Relaxed structures: MgPbSSe

Films of MgPbSSe with (11-20) faces were cut to different thicknesses. Each has the bulk's composition, and bare surfaces. The in-plane lattice was held at the bulk's, and all atoms relaxed.

The (11-20) surface of MgPbSSe (R3m), 4.0 Å film, relaxed in PBE (VASP):
8
Lattice="7.154 -0.001 0 -2.2764 6.6101 0 0 0 15.0177" pbc="T T F"
Se 1.367 1.339 6.435
Pb 6.011 3.31 6.51
S 3.451 5.278 6.644
Mg 1.365 6.596 7.316
Mg 2.503 3.291 7.702
S 4.589 1.973 8.373
Pb 7.149 0.005 8.508
Se 0.229 4.644 8.583

The (11-20) surface of MgPbSSe (R3m), 6.1 Å film, relaxed in PBE (VASP):
12
Lattice="7.154 -0.001 0 -2.2764 6.6101 0 0 0 17.0355" pbc="T T F"
Pb -0.813 2.943 6.367
Se 1.657 1.712 6.453
S 3.1 5.165 6.569
Mg 3.572 0.056 6.955
S 4.675 1.885 8.518
Mg 2.522 3.527 8.518
Se -0.03 4.744 8.518
Pb 4.628 6.442 8.518
Mg 3.572 0.056 10.081
S 3.1 5.165 10.467
Se 1.657 1.712 10.583
Pb -0.813 2.943 10.669

The (11-20) surface of MgPbSSe (R3m), 8.1 Å film, relaxed in PBE (VASP):
16
Lattice="7.154 -0.001 0 -2.2764 6.6101 0 0 0 19.0532" pbc="T T F"
Se 1.395 1.375 6.061
Pb -1.108 3.288 6.15
S 3.377 5.238 6.215
Mg 3.651 0.008 6.899
Mg 2.505 3.292 7.374
S 4.61 1.967 8.044
Se 0.231 4.694 8.222
Pb 4.849 6.574 8.151
Se 1.37 1.389 10.831
Pb 5.987 3.269 10.902
S 3.471 5.272 11.009
Mg 1.367 6.597 11.679
Mg 2.513 3.313 12.154
S 4.515 1.933 12.838
Pb -2.246 6.593 12.903
Se 0.257 4.68 12.992
